Relaxed structures: Hf3Nb2Mo3C4

The amount of Ta in Hf3Nb2Mo3C4 was varied, by putting it in place of one Nb atom (next to 3 Hf, 3 Mo and 6 Nb) in cells of 36 and 24 atoms. In each cell the atoms and the lattice relaxed.

Hf3Nb2Mo3C4 (P3m1), relaxed in PBEsol (our DFT code):
{"group": "P3m1", "cell": {"a": 3.103, "c": 19.817}, "sites": [["C", "1b", "1/3", "2/3", 0.5722], ["C", "1b", "1/3", "2/3", 0.9336], ["C", "1c", "2/3", "1/3", 0.0605], ["C", "1c", "2/3", "1/3", 0.4434], ["Hf", "1b", "1/3", "2/3", 0.1241], ["Hf", "1b", "1/3", "2/3", 0.3765], ["Hf", "1c", "2/3", "1/3", 0.869], ["Mo", "1a", 0, 0, 0.5051], ["Mo", "1a", 0, 0, 0.9969], ["Mo", "1c", "2/3", "1/3", 0.6241], ["Nb", "1a", 0, 0, 0.2511], ["Nb", "1a", 0, 0, 0.7435]]}

Hf3Nb2Mo3C4 (P3m1), relaxed in SG4 (VASP):
{"group": "P3m1", "cell": {"a": 3.102, "c": 19.831}, "sites": [["C", "1b", "1/3", "2/3", 0.572], ["C", "1b", "1/3", "2/3", 0.9338], ["C", "1c", "2/3", "1/3", 0.0604], ["C", "1c", "2/3", "1/3", 0.4435], ["Hf", "1b", "1/3", "2/3", 0.1239], ["Hf", "1b", "1/3", "2/3", 0.3766], ["Hf", "1c", "2/3", "1/3", 0.8693], ["Mo", "1a", 0, 0, 0.5051], ["Mo", "1a", 0, 0, 0.997], ["Mo", "1c", "2/3", "1/3", 0.6238], ["Nb", "1a", 0, 0, 0.2512], ["Nb", "1a", 0, 0, 0.7435]]}

Hf3Nb2Mo3C4 (P3m1), relaxed in r2SCAN+SOC (our DFT code):
{"group": "P3m1", "cell": {"a": 3.13, "c": 19.958}, "sites": [["C", "1b", "1/3", "2/3", 0.5721], ["C", "1b", "1/3", "2/3", 0.9339], ["C", "1c", "2/3", "1/3", 0.0609], ["C", "1c", "2/3", "1/3", 0.4435], ["Hf", "1b", "1/3", "2/3", 0.1239], ["Hf", "1b", "1/3", "2/3", 0.3761], ["Hf", "1c", "2/3", "1/3", 0.8697], ["Mo", "1a", 0, 0, 0.5052], ["Mo", "1a", 0, 0, 0.9971], ["Mo", "1c", "2/3", "1/3", 0.6221], ["Nb", "1a", 0, 0, 0.2515], ["Nb", "1a", 0, 0, 0.744]]}

Hf3Nb2Mo3C4 (P3m1), relaxed in HSE06 (our DFT code):
{"group": "P3m1", "cell": {"a": 3.121, "c": 19.929}, "sites": [["C", "1b", "1/3", "2/3", 0.5721], ["C", "1b", "1/3", "2/3", 0.9347], ["C", "1c", "2/3", "1/3", 0.0603], ["C", "1c", "2/3", "1/3", 0.4446], ["Hf", "1b", "1/3", "2/3", 0.1234], ["Hf", "1b", "1/3", "2/3", 0.3762], ["Hf", "1c", "2/3", "1/3", 0.8699], ["Mo", "1a", 0, 0, 0.5057], ["Mo", "1a", 0, 0, 0.9972], ["Mo", "1c", "2/3", "1/3", 0.6201], ["Nb", "1a", 0, 0, 0.252], ["Nb", "1a", 0, 0, 0.7439]]}

Ta substituting for Nb (next to 3 Hf, 3 Mo and 6 Nb) in Hf3Nb2Mo3C4 (P3m1), 16.7% Ta, relaxed in r2SCAN (our DFT code):
{"group": "P31m", "cell": {"a": 5.422, "c": 19.96}, "sites": [["C", "3c", 0, 0.3336, 0.0661], ["C", "3c", 0, 0.3344, 0.4276], ["C", "3c", 0, 0.6667, 0.5564], ["C", "3c", 0, 0.6668, 0.9393], ["Hf", "3c", 0, 0.3334, 0.876], ["Hf", "3c", 0, 0.3335, 0.6237], ["Hf", "3c", 0, 0.6675, 0.1309], ["Mo", "1a", 0, 0, 0.0028], ["Mo", "1a", 0, 0, 0.4951], ["Mo", "2b", "1/3", "2/3", 0.003], ["Mo", "2b", "1/3", "2/3", 0.4945], ["Mo", "3c", 0, 0.6702, 0.3778], ["Nb", "1a", 0, 0, 0.7486], ["Nb", "2b", "1/3", "2/3", 0.2559], ["Nb", "2b", "1/3", "2/3", 0.7484], ["Ta", "1a", 0, 0, 0.2566]]}

Ta substituting for Nb (next to 3 Hf, 3 Mo and 6 Nb) in Hf3Nb2Mo3C4 (P3m1), 16.7% Ta, relaxed in PBEsol (our DFT code):
{"group": "P31m", "cell": {"a": 5.373, "c": 19.824}, "sites": [["C", "3c", 0, 0.3332, 0.9396], ["C", "3c", 0, 0.3334, 0.5565], ["C", "3c", 0, 0.666, 0.4278], ["C", "3c", 0, 0.6665, 0.0664], ["Hf", "3c", 0, 0.3327, 0.1314], ["Hf", "3c", 0, 0.6666, 0.6235], ["Hf", "3c", 0, 0.6666, 0.8758], ["Mo", "1a", 0, 0, 0.003], ["Mo", "1a", 0, 0, 0.4952], ["Mo", "2b", "1/3", "2/3", 0.0032], ["Mo", "2b", "1/3", "2/3", 0.4947], ["Mo", "3c", 0, 0.3304, 0.3758], ["Nb", "1a", 0, 0, 0.749], ["Nb", "2b", "1/3", "2/3", 0.2563], ["Nb", "2b", "1/3", "2/3", 0.7487], ["Ta", "1a", 0, 0, 0.2569]]}

Ta substituting for Nb (next to 3 Hf, 3 Mo and 6 Nb) in Hf3Nb2Mo3C4 (P3m1), 16.7% Ta, relaxed in SG4 (VASP):
{"group": "P31m", "cell": {"a": 5.371, "c": 19.836}, "sites": [["C", "3c", 0, 0.3335, 0.9338], ["C", "3c", 0, 0.334, 0.572], ["C", "3c", 0, 0.6666, 0.4436], ["C", "3c", 0, 0.6668, 0.0603], ["Hf", "3c", 0, 0.3334, 0.1241], ["Hf", "3c", 0, 0.3334, 0.3767], ["Hf", "3c", 0, 0.6673, 0.8689], ["Mo", "1a", 0, 0, 0.5048], ["Mo", "1a", 0, 0, 0.997], ["Mo", "2b", "1/3", "2/3", 0.5053], ["Mo", "2b", "1/3", "2/3", 0.9969], ["Mo", "3c", 0, 0.6696, 0.6239], ["Nb", "1a", 0, 0, 0.2511], ["Nb", "2b", "1/3", "2/3", 0.2513], ["Nb", "2b", "1/3", "2/3", 0.7437], ["Ta", "1a", 0, 0, 0.7431]]}

Ta substituting for Nb (next to 3 Hf, 3 Mo and 6 Nb) in Hf3Nb2Mo3C4 (P3m1), 16.7% Ta, relaxed in r2SCAN+SOC (our DFT code):
{"group": "P31m", "cell": {"a": 5.419, "c": 19.954}, "sites": [["C", "3c", 0, 0.3336, 0.9338], ["C", "3c", 0, 0.3345, 0.5723], ["C", "3c", 0, 0.6667, 0.4435], ["C", "3c", 0, 0.6668, 0.0608], ["Hf", "3c", 0, 0.3334, 0.124], ["Hf", "3c", 0, 0.3335, 0.3763], ["Hf", "3c", 0, 0.6675, 0.8692], ["Mo", "1a", 0, 0, 0.5047], ["Mo", "1a", 0, 0, 0.9972], ["Mo", "2b", "1/3", "2/3", 0.5055], ["Mo", "2b", "1/3", "2/3", 0.997], ["Mo", "3c", 0, 0.6706, 0.6223], ["Nb", "1a", 0, 0, 0.2513], ["Nb", "2b", "1/3", "2/3", 0.2516], ["Nb", "2b", "1/3", "2/3", 0.7443], ["Ta", "1a", 0, 0, 0.7435]]}

Ta substituting for Nb (next to 3 Hf, 3 Mo and 6 Nb) in Hf3Nb2Mo3C4 (P3m1), 16.7% Ta, relaxed in HSE06 (our DFT code):
{"group": "P31m", "cell": {"a": 5.407, "c": 19.928}, "sites": [["C", "3c", 0, 0.3332, 0.0602], ["C", "3c", 0, 0.3334, 0.4447], ["C", "3c", 0, 0.6659, 0.5722], ["C", "3c", 0, 0.6663, 0.9346], ["Hf", "3c", 0, 0.3325, 0.8696], ["Hf", "3c", 0, 0.6665, 0.1234], ["Hf", "3c", 0, 0.6668, 0.3764], ["Mo", "1a", 0, 0, 0.5057], ["Mo", "1a", 0, 0, 0.9973], ["Mo", "2b", "1/3", "2/3", 0.5061], ["Mo", "2b", "1/3", "2/3", 0.9971], ["Mo", "3c", 0, 0.3311, 0.6197], ["Nb", "1a", 0, 0, 0.2517], ["Nb", "2b", "1/3", "2/3", 0.2524], ["Nb", "2b", "1/3", "2/3", 0.744], ["Ta", "1a", 0, 0, 0.7434]]}

Ta substituting for Nb (next to 3 Hf, 3 Mo and 6 Nb) in Hf3Nb2Mo3C4 (P3m1), 25% Ta, relaxed in r2SCAN (our DFT code):
24
Lattice="3.1289 0 0 -1.5644 2.7097 0 0 0 39.9258" pbc="T T T"
C 1.564 0.903 1.217
Hf 0 1.806 2.477
Nb 0 0 5.024
Hf 0 1.806 7.515
C 1.564 0.903 8.861
Mo 0 0 10.094
C 0 1.806 11.426
Mo 1.564 0.903 12.43
Ta 0 0 14.858
Hf 1.564 0.903 17.345
C 0 1.806 18.639
Mo 0 0 19.9
C 1.564 0.903 21.171
Hf 0 1.806 22.432
Nb 0 0 24.977
Hf 0 1.806 27.467
C 1.564 0.903 28.815
Mo 0 0 30.045
C 0 1.806 31.382
Mo 1.564 0.903 32.381
Nb 0 0 34.814
Hf 1.564 0.903 37.324
C 0 1.806 38.609
Mo 0 0 39.87

Ta substituting for Nb (next to 3 Hf, 3 Mo and 6 Nb) in Hf3Nb2Mo3C4 (P3m1), 25% Ta, relaxed in PBEsol (our DFT code):
24
Lattice="3.1023 0 0 -1.5511 2.6866 0 0 0 39.6384" pbc="T T T"
C 1.551 0.896 1.2
Hf 0 1.791 2.46
Nb 0 0 4.978
Hf 0 1.791 7.462
C 1.551 0.896 8.789
Mo 0 0 10.014
C 0 1.791 11.338
Mo 1.551 0.896 12.369
Ta 0 0 14.744
Hf 1.551 0.896 17.216
C 0 1.791 18.504
Mo 0 0 19.758
C 1.551 0.896 21.018
Hf 0 1.791 22.279
Nb 0 0 24.795
Hf 0 1.791 27.279
C 1.551 0.896 28.606
Mo 0 0 29.829
C 0 1.791 31.159
Mo 1.551 0.896 32.188
Nb 0 0 34.554
Hf 1.551 0.896 37.041
C 0 1.791 38.323
Mo 0 0 39.578

Ta substituting for Nb (next to 3 Hf, 3 Mo and 6 Nb) in Hf3Nb2Mo3C4 (P3m1), 25% Ta, relaxed in SG4 (VASP):
24
Lattice="3.1008 0 0 -1.5504 2.6854 0 0 0 39.672" pbc="T T T"
C 1.55 0.895 1.198
Hf 0 1.79 2.458
Nb 0 0 4.981
Hf 0 1.79 7.47
C 1.55 0.895 8.797
Mo 0 0 10.019
C 0 1.79 11.342
Mo 1.55 0.895 12.372
Ta 0 0 14.758
Hf 1.55 0.895 17.238
C 0 1.79 18.525
Mo 0 0 19.777
C 1.55 0.895 21.034
Hf 0 1.79 22.296
Nb 0 0 24.817
Hf 0 1.79 27.306
C 1.55 0.895 28.633
Mo 0 0 29.854
C 0 1.79 31.181
Mo 1.55 0.895 32.211
Nb 0 0 34.584
Hf 1.55 0.895 37.079
C 0 1.79 38.36
Mo 0 0 39.612

Ta substituting for Nb (next to 3 Hf, 3 Mo and 6 Nb) in Hf3Nb2Mo3C4 (P3m1), 25% Ta, relaxed in r2SCAN+SOC (our DFT code):
24
Lattice="3.1278 0 0 -1.5639 2.7088 0 0 0 39.9091" pbc="T T T"
C 1.564 0.903 1.219
Hf 0 1.806 2.477
Nb 0 0 5.023
Hf 0 1.806 7.513
C 1.564 0.903 8.855
Mo 0 0 10.09
C 0 1.806 11.423
Mo 1.564 0.903 12.429
Ta 0 0 14.852
Hf 1.564 0.903 17.337
C 0 1.806 18.628
Mo 0 0 19.891
C 1.564 0.903 21.162
Hf 0 1.806 22.421
Nb 0 0 24.965
Hf 0 1.806 27.455
C 1.564 0.903 28.799
Mo 0 0 30.031
C 0 1.806 31.368
Mo 1.564 0.903 32.368
Nb 0 0 34.801
Hf 1.564 0.903 37.31
C 0 1.806 38.592
Mo 0 0 39.854

Ta substituting for Nb (next to 3 Hf, 3 Mo and 6 Nb) in Hf3Nb2Mo3C4 (P3m1), 25% Ta, relaxed in HSE06 (our DFT code):
24
Lattice="3.119 0 0 -1.5595 2.7011 0 0 0 39.8631" pbc="T T T"
C 1.559 0.9 1.202
Hf 0 1.801 2.461
Nb 0 0 5.023
Hf 0 1.801 7.5
C 1.559 0.9 8.863
Mo 0 0 10.085
C 0 1.801 11.403
Mo 1.559 0.9 12.368
Ta 0 0 14.831
Hf 1.559 0.9 17.326
C 0 1.801 18.628
Mo 0 0 19.875
C 1.559 0.9 21.129
Hf 0 1.801 22.392
Nb 0 0 24.951
Hf 0 1.801 27.427
C 1.559 0.9 28.791
Mo 0 0 30.01
C 0 1.801 31.333
Mo 1.559 0.9 32.291
Nb 0 0 34.759
Hf 1.559 0.9 37.27
C 0 1.801 38.561
Mo 0 0 39.808
